Relaxed structures: ZrOS

Films of ZrOS with (100) faces were cut to different thicknesses. Each has the bulk's composition, and bare surfaces. Indices refer to the conventional cell of the ordered crystal (P4/nmm). The in-plane lattice was held at the bulk's, and all atoms relaxed.

The (100) surface of ZrOS (P4/nmm), 3.6 Å film, relaxed in r2SCAN (VASP):
6
Lattice="3.6011 0 0 0 6.3755 0 0 0 14.8051" pbc="T T F"
S 1.801 3.627 5.947
O 0 0.625 6.69
Zr 1.801 1.472 7.376
Zr 0 4.904 7.429
O 1.801 5.751 8.115
S 0 2.749 8.858

The (100) surface of ZrOS (P4/nmm), 5.4 Å film, relaxed in r2SCAN (VASP):
9
Lattice="3.6011 0 0 0 6.3755 0 0 0 16.6102" pbc="T T F"
O 0 0.677 5.817
S 1.801 3.88 6.488
Zr 1.801 1.176 6.577
S 0 2.108 8.305
Zr 0 4.636 8.305
O 1.801 6.166 8.305
Zr 1.801 1.176 10.033
S 1.801 3.88 10.122
O 0 0.677 10.793

The (100) surface of ZrOS (P4/nmm), 5.4 Å film, relaxed in PBE (VASP):
9
Lattice="3.6108 0 0 0 6.3927 0 0 0 16.6102" pbc="T T F"
O 0 0.696 5.792
S 1.805 3.877 6.493
Zr 1.805 1.181 6.572
S 0 2.111 8.305
Zr 0 4.644 8.305
O 1.805 6.177 8.305
Zr 1.805 1.181 10.038
S 1.805 3.877 10.117
O 0 0.696 10.819

The (100) surface of ZrOS (P4/nmm), 7.2 Å film, relaxed in r2SCAN (VASP):
12
Lattice="3.6011 0 0 0 6.3755 0 0 0 18.4153" pbc="T T F"
O 0 0.986 5.864
S 1.801 4.12 6.488
Zr 1.801 1.473 6.622
O 1.801 0.033 8.186
Zr 0 5.014 8.254
S 0 2.362 8.453
S 1.801 4.014 9.962
Zr 1.801 1.362 10.161
O 0 6.343 10.229
Zr 0 4.903 11.793
S 0 2.256 11.928
O 1.801 5.39 12.551

The (100) surface of ZrOS (P4/nmm), 7.2 Å film, relaxed in PBE (VASP):
12
Lattice="3.6108 0 0 0 6.3927 0 0 0 18.4153" pbc="T T F"
O 0 1.036 5.821
S 1.805 4.132 6.498
Zr 1.805 1.492 6.606
O 1.805 0.04 8.176
Zr 0 5.027 8.266
S 0 2.378 8.45
S 1.805 4.014 9.965
Zr 1.805 1.366 10.149
O 0 6.352 10.239
Zr 0 4.901 11.809
S 0 2.26 11.917
O 1.805 5.357 12.594

The (100) surface of ZrOS (P4/nmm), 9.0 Å film, relaxed in r2SCAN (VASP):
15
Lattice="3.6011 0 0 0 6.3755 0 0 0 20.2204" pbc="T T F"
O 0 0.885 5.826
S 1.801 3.969 6.523
Zr 1.801 1.335 6.605
O 1.801 6.232 8.159
Zr 0 4.821 8.297
S 0 2.191 8.457
Zr 1.801 1.02 10.11
S 1.801 3.845 10.11
O 0 6.146 10.11
S 0 2.191 11.764
Zr 0 4.821 11.924
O 1.801 6.232 12.061
Zr 1.801 1.335 13.615
S 1.801 3.969 13.698
O 0 0.885 14.395
